Relaxed structures: BP

One point defect at a time was put into BP: B vacancy; B interstitial; H interstitial. The perfect cell has 72 atoms. Its lattice was held, and the atoms relaxed.

A neutral H interstitial in BP (P63mc), 72-atom cell, spin-polarized, relaxed in LDA:
73
Lattice="4.7374 8.2055 0 4.7374 -8.2055 0 0 0 -10.4824" pbc="T T T"
B 6.318 3.623 -10.477
B 4.722 6.387 -10.477
P 4.736 -6.388 -9.823
P 3.171 -3.702 -9.801
P 6.323 -3.653 -9.826
P 1.542 -0.881 -9.801
P 4.722 -0.926 -9.832
P 7.873 -0.915 -9.825
P 3.161 1.824 -9.826
P 6.307 1.797 -9.825
P 4.745 4.558 -9.82
B 4.74 -6.386 -7.864
B 3.166 -3.658 -7.852
B 6.322 -3.652 -7.867
B 1.578 -0.908 -7.852
B 4.735 -0.918 -7.874
B 7.893 -0.915 -7.866
B 3.162 1.823 -7.867
B 6.318 1.815 -7.866
B 4.742 4.556 -7.863
P 4.747 -4.565 -7.201
P 3.158 -1.829 -7.204
P 6.317 -1.828 -7.209
P 1.583 0.915 -7.201
P 4.739 0.906 -7.209
P 7.897 0.907 -7.204
P 3.164 3.645 -7.204
P 6.319 3.64 -7.203
P 4.737 6.379 -7.203
B 4.748 -4.562 -5.244
B 3.165 -1.825 -5.246
B 6.325 -1.827 -5.25
B 1.586 0.915 -5.244
B 4.743 0.912 -5.25
B 7.902 0.91 -5.244
B 3.167 3.647 -5.244
B 6.323 3.644 -5.244
B 4.743 6.381 -5.244
P 4.744 -6.384 -4.582
P 3.168 -3.652 -4.591
P 6.325 -3.649 -4.584
P 1.585 -0.909 -4.591
P 4.75 -0.91 -4.597
P 7.902 -0.913 -4.584
P 3.165 1.824 -4.584
P 6.323 1.822 -4.584
P 4.747 4.558 -4.581
B 4.746 -6.383 -2.624
B 3.18 -3.644 -2.635
B 6.33 -3.647 -2.625
B 1.597 -0.902 -2.635
B 4.779 -0.893 -2.645
B 7.913 -0.911 -2.623
B 3.169 1.827 -2.625
B 6.33 1.83 -2.623
B 4.751 4.561 -2.62
P 4.751 -4.56 -1.965
P 3.193 -1.809 -2.018
P 6.334 -1.824 -1.969
P 1.589 0.916 -1.965
P 4.751 0.918 -1.969
P 7.904 0.911 -1.964
P 3.172 3.649 -1.964
P 6.334 3.66 -1.957
P 4.762 6.382 -1.957
H 1.971 -2.514 -0.694
B 3.038 -1.898 -0.059
B 4.751 -4.57 -0.005
B 6.299 -1.832 -0.009
B 1.581 0.921 -0.005
B 4.726 0.893 -0.009
B 7.893 0.905 -0.004
B 3.168 3.647 -0.004
